Bi2STeI2 (Pm)

The starting structure is a calculated one from the Open Quantum Materials Database.

HSE06+D3: hybrid DFT (VASP), gave the structure
r2SCAN+D3(BJ): meta-GGA DFT (our DFT code), relaxed for itself
HISS+SOC: hybrid DFT (our DFT code), at the HSE06+D3 geometry

Computing times, on virtual CPUs of a shared AMD EPYC server
Method | k-points | One run
HSE06+D3 (VASP) | 2×4×3 | not given
r2SCAN+D3(BJ) (our DFT code) | 3×6×4 | 82 s on 1 CPU
GLLB-SC (GPAW) | 3×6×4 | not given
TASK (VASP) | 3×6×4 | not given
HISS+SOC (our DFT code) | 2×4×3 | 7.3 min on 2 CPUs
G0W0@PBEsol (VASP) | 3×4×3 | not given
evGW0@PBEsol (VASP) | 3×4×3 | not given
One run is the wall time to compute the 6-atom cell from scratch, at fixed geometry with those k-points, plus any analysis of its bands, orbitals and charges, which differs between methods. Semilocal runs correct the energies, forces and stresses of HSE06+D3 (VASP) and HISS+SOC (our DFT code) for a coarse k-mesh, and a single run's time leaves them out.

The formation energy's elemental references include the I2 molecule and the S8 molecule. HSE06+D3 (VASP): In tests on layered crystals, this functional mostly had a layer's own lattice within 1%, but put the layers 2 to 3% too far apart. HISS is a doubly range-separated hybrid on PBE, with exact exchange only at middle range. The HSE06+D3 k-mesh is coarse, which can put its gap about 0.05 eV off.

data_Bi2STeI2
_symmetry_space_group_name_H-M 'Pm'
_symmetry_Int_Tables_number 6
_cell_length_a 6.978
_cell_length_b 4.259
_cell_length_c 7.576
_cell_angle_alpha 90
_cell_angle_beta 90.89
_cell_angle_gamma 90
loop_
_atom_site_label
_atom_site_fract_x
_atom_site_fract_y
_atom_site_fract_z
S1 0.1957 0.5 0.8494
Te1 0.7211 0 0.6992
I1 0.2684 0 0.3698
I2 0.7282 0.5 0.1806
Bi1 0.0072 0 0.9953
Bi2 0.982 0.5 0.5554

Property | HSE06+D3 | r2SCAN+D3(BJ) | HISS+SOC
Band gap (eV) | 1.89 | 1.61 | 0.99
Formation energy (eV/atom) | n/a | −0.569 | n/a
Volume per atom (Å³) | 37.53 | 36.92 | n/a
Harmonic-mean electron mass (m_e) | n/a | 0.287 | 0.257
Harmonic-mean hole mass (m_e) | n/a | n/a | 1.31

In HSE06+D3 the gap is indirect. The self-consistent evGW0@PBEsol in the program VASP gives a band gap of 2.01 eV. All-electron LDA in the program FLEUR disagrees on the harmonic-mean hole mass, giving 1.79 m_e. Local-orbital LDA in the program CP2K disagrees on the harmonic-mean hole mass, giving 1.71 m_e.

At 0 K, rVV10 in our DFT code finds no imaginary vibration at the zone centre.